Crystal record: SrPd2Al (R-3m)

The starting structure is a calculated one from the Alexandria database (agm002367420).

How was it computed?
The geometry is from r2SCAN (our DFT code, 500 eV cutoff) under symmetry constraints. Single-point runs followed with the hybrid HSE06 (our DFT code). Values from PBEsol (our DFT code) and the machine-learned potential PET-OMat-S follow a separate relaxation.

Computing times, on virtual CPUs of a shared Intel Xeon server
Method | k-points | One run
r2SCAN (our DFT code) | 11×11×11 | 1.7 min on 2 CPUs
r2SCAN (VASP) | 11×11×11 | not given
PBEsol (our DFT code) | 11×11×11 | 95 s on 1 CPU
r2SCAN+rVV10 (our DFT code) | 11×11×11 | 2 min on 1 CPU
HSE06 (our DFT code) | 10×10×10 | 1.8 min on 8 CPUs
PET-OMat-S | n/a | under 1 s on 1 CPU
One run is the wall time to compute the 4-atom cell from scratch, at fixed geometry with those k-points, plus any analysis of its bands, orbitals and charges, which differs between methods.

The Fermi velocity is from interpolated bands, which at times puts it 10 to 20% too low. HSE06 tends to make a metal's bands too wide and its moments too large, so a GGA is often nearer to measurement. The density of states is a broadened average over interpolated bands, and can be 20% or more from the value at the Fermi level itself.

Where are the atoms?
data_SrPd2Al
_symmetry_space_group_name_H-M 'R-3m'
_symmetry_Int_Tables_number 166
_cell_length_a 4.359
_cell_length_b 4.359
_cell_length_c 16.129
_cell_angle_alpha 90
_cell_angle_beta 90
_cell_angle_gamma 120
loop_
_atom_site_label
_atom_site_fract_x
_atom_site_fract_y
_atom_site_fract_z
Al1 0 0 0.5
Sr1 0 0 0
Pd1 0 0 0.1994

What is known of its stability?
At 0 K, PBEsol finds no imaginary vibration at the zone centre.

What does the calculation predict?
Property | r2SCAN | HSE06 | PBEsol | PET-OMat-S
Formation energy (eV/atom) | −0.779 | n/a | −0.723 | −0.746
Volume per atom (Å³) | 22.11 | n/a | 21.52 | 22.55
Bulk modulus (GPa) | n/a | n/a | 62 | 54
Density of states at E_F (states/eV per atom) | 0.43 | 0.37 | 0.47 | n/a
Shear modulus (GPa) | n/a | n/a | 27 | 23
Debye temperature from elasticity (K) | n/a | n/a | 249 | 228
Highest phonon at Γ (cm⁻¹) | n/a | n/a | 302 | 280
Mean Fermi velocity (10⁵ m/s) | 6.8 | 7.9 | 6.3 | n/a

It has no band gap in r2SCAN. It has none in HSE06 either.